Relaxed structures: InGaAl2O6

In InGaAl2O6, one In atom in 4 was replaced by Si, Sn or Pb. All runs used one cell of 40 atoms, in which the atoms and the lattice relaxed.

Si substituting for In in InGaAl2O6 (Cm), 1 in 4, relaxed in PBEsol:
40
Lattice="4.7428 1.5232 5.6524 -6.1393 4.5583 0.0171 -1.4008 -6.0798 5.6667" pbc="T T T"
Ga -1.436 0.049 1.131
O -0.28 1.514 1.532
In -4.651 3.042 1.797
O -2.634 0.03 2.583
O -2.642 3.042 2.606
O 1.321 0.202 3.188
O -4.773 1.53 3.418
Al -2.841 -1.539 3.929
Al -2.864 1.518 3.92
Al -2.832 4.572 3.912
O -0.992 1.524 4.246
O -0.925 -1.547 4.264
Al -0.04 0.018 4.419
Al -0.041 3.025 4.415
Al -0.037 -3.088 4.532
O 3.059 1.547 4.949
O -3.146 -3.091 5.014
O -3.168 -0.015 4.963
O -3.207 3.074 4.969
O 0.611 -0.026 6.062
O 0.598 3.07 6.058
O 0.386 -3.289 6.289
O -5.741 -1.266 6.308
Ga -2.826 -3.101 6.827
Ga -2.986 0.006 6.766
Ga -2.938 3.057 6.788
O -2.001 -1.496 7.127
O 4.19 0.001 7.089
O -1.991 1.512 7.09
In 0.042 -1.514 7.443
In 0.076 1.519 7.43
Si 0.08 -4.559 7.51
O -4.302 0.003 8.122
O 2.045 -1.533 8.267
O -0.091 -3.235 8.849
O -0.014 -0.023 9.085
Al 1.897 -3.035 9.536
O -2.364 1.508 9.834
O -2.325 -1.488 9.897
Al -1.422 0.041 10.211

Sn substituting for In in InGaAl2O6 (Cm), 1 in 4, relaxed in PBEsol:
40
Lattice="4.8049 1.5364 5.7621 -6.1859 4.6107 -0.015 -1.3804 -6.1474 5.7475" pbc="T T T"
Ga -1.542 -0.003 1.111
O -0.536 1.535 1.44
In -4.717 3.049 1.834
O -2.672 0.004 2.622
O -2.682 3.08 2.63
O 1.381 0.036 3.399
O -4.785 1.536 3.428
Al -2.839 -1.537 3.963
Al -2.845 1.535 3.961
Al -2.823 4.596 3.975
O -7.116 -0.002 4.248
O -0.927 -1.543 4.276
O -0.938 1.539 4.266
Al -0.028 -3.079 4.545
Al -0.043 0.003 4.549
Al -0.037 3.07 4.55
O -3.128 -3.078 5.045
O -3.12 -0.002 5.035
O 3.084 1.541 5.036
O -3.135 3.074 5.042
O 0.524 -3.121 6.246
O -5.66 -1.492 6.232
O 0.572 0 6.204
O 0.569 3.077 6.206
Ga -2.918 -3.072 6.875
Ga -2.894 0.002 6.853
Ga -2.915 3.073 6.872
O -1.953 -1.537 7.19
O 4.231 0.001 7.188
O -1.948 1.538 7.188
Sn 0.094 -4.611 7.606
In 0.094 -1.512 7.593
In 0.103 1.537 7.59
O -4.101 0 8.325
O 2.122 -1.547 8.391
O 0.002 -3.109 9.146
O 0.023 -0.001 9.191
Al 1.981 -3.059 9.731
O -2.304 -1.532 10.017
Al -1.405 0.006 10.294

Pb substituting for In in InGaAl2O6 (Cm), 1 in 4, spin-polarized, relaxed in PBEsol:
40
Lattice="4.7862 1.5409 5.7766 -6.1774 4.6226 -0.0018 -1.3921 -6.1647 5.7759" pbc="T T T"
Ga -1.625 -0.033 1.103
O -0.757 1.546 1.395
In -4.738 3.07 1.874
O -2.698 3.101 2.645
O -2.693 -0.022 2.654
O -4.787 1.533 3.427
O 1.404 -0.072 3.5
Al -2.834 -1.53 3.977
Al -2.827 1.539 3.988
Al -2.838 4.607 3.986
O -0.935 -1.532 4.28
O -7.092 -0.002 4.35
O -0.911 1.539 4.282
Al -0.025 -3.061 4.548
Al -0.029 -0.006 4.596
Al -0.029 3.086 4.596
O -3.113 -3.056 5.045
O -3.117 0.006 5.078
O 3.027 1.523 5.052
O -3.094 3.065 5.072
O 0.635 -2.974 6.19
O -5.531 -1.66 6.189
O 0.537 0.01 6.271
O 0.533 3.076 6.273
Ga -3.023 -3.038 6.874
Ga -2.906 0 6.907
Ga -2.936 3.075 6.899
O -1.969 -1.557 7.204
O 4.189 0.01 7.198
O -1.972 1.546 7.234
Pb 0.016 -4.624 7.556
In 0.078 -1.533 7.647
In 0.065 1.542 7.641
O 2.121 -1.541 8.408
O -4.014 0.005 8.437
O -0.007 0.006 9.196
O 0.02 -3.014 9.277
Al 1.952 -3.079 9.778
O -2.33 -1.552 10.066
Al -1.415 -0.026 10.32
